Computed properties of BaPbTaNbO6 (I4/mmm)

This crystal was built from BaPbTa2O6 (P4/mmm; itself made from BaTiO3 by substitution) by replacing 50% of the Ta by Nb in an ordered pattern.

Method
VASP relaxed the cell in r2SCAN, with PBE PAW potentials (O, Nb_sv, Ba_sv_GW, Ta_pv, Pb_d), a 520 eV cutoff, Gaussian smearing of 0.1 eV. A copy was also relaxed with the machine-learned potential MACE-MPA-0.

Computing times, on virtual CPUs of a shared Intel Xeon server
Method | k-points | One run
r2SCAN (VASP) | 6×6×6 | not given
r2SCAN (GPAW) | 6×6×6 | 24 min on 8 CPUs
LAK (VASP) | 6×6×6 | not given
MACE-MPA-0 | n/a | 1.3 s on 1 CPU
PBEsol+DMFT (w2dynamics) | 6×6×6 | not given
One run is the wall time to compute the 20-atom cell from scratch, at fixed geometry with those k-points, plus any analysis of its bands, orbitals and charges, which differs between methods. DMFT's k-points and times are for primitive cells, which can have fewer atoms, and one run covers its bands and all the iterations of its loop.

The density of states is a broadened average over interpolated bands, and can be 20% or more from the value at the Fermi level itself.

Structure
Tetragonal, I4/mmm (No. 139), with a = 5.768 Å, c = 16.336 Å
O 4e (0, 0, 0.2510), 16m (0.252, 0.252, 0.1258), 2a (0, 0, 0), 2b (0, 0, 1/2)
Ba 4c (0, 1/2, 0)
Nb 4e (0, 0, 0.1246)
Ta 4e (0, 0, 0.3736)
Pb 4d (0, 1/2, 1/4)

Stability
At 0 K, MACE-MPA-0 finds no imaginary vibration in a supercell of 80 atoms. Its r2SCAN energy of mixing from BaPbTa2O6 and BaPbNb2O6 in the P4/mmm structure is −8 meV/atom.

Properties
Method | Formation energy (eV/atom) | Volume per atom (Å³) | Bulk modulus (GPa) | Density of states within 0.4 eV of E_F (states/eV per atom)
r2SCAN | −2.708 | 13.59 | n/a | 0.31
MACE-MPA-0 | −2.563 | 14.10 | 166 | n/a

It has no band gap in r2SCAN, and the states at the Fermi level are mainly Nb d and Ta d. Dynamical mean-field theory (PBEsol+DMFT in w2dynamics; U = 3.1 eV and J = 0.48 eV on Nb d; a static U of 8 eV on O p) describes the paramagnet at 600 K. Such results depend on U and J, and some true Mott insulators stay metals. The paramagnet is a Fermi liquid. It has a mass enhancement of 1.3 and no large unscreened d moment.